Relaxed structures: Ga5NP2As2

In Ga5NP2As2, every Ga atom was replaced by B, Al or In. Each began in the structure of Ga5NP2As2, and the atoms and the lattice relaxed within its symmetry.

Al5NP2As2 (R3m), held on the lattice of Ga5NP2As2, relaxed in PBE (VASP):
{"group": "R3m", "cell": {"a": 3.849, "c": 47.092}, "sites": [["Al", "3a", 0, 0, 0.2052], ["Al", "3a", 0, 0, 0.3973], ["Al", "3a", 0, 0, 0.6065], ["Al", "3a", 0, 0, 0.799], ["Al", "3a", 0, 0, 0.9905], ["As", "3a", 0, 0, 0.1525], ["As", "3a", 0, 0, 0.3446], ["N", "3a", 0, 0, 0.9501], ["P", "3a", 0, 0, 0.556], ["P", "3a", 0, 0, 0.7482]]}
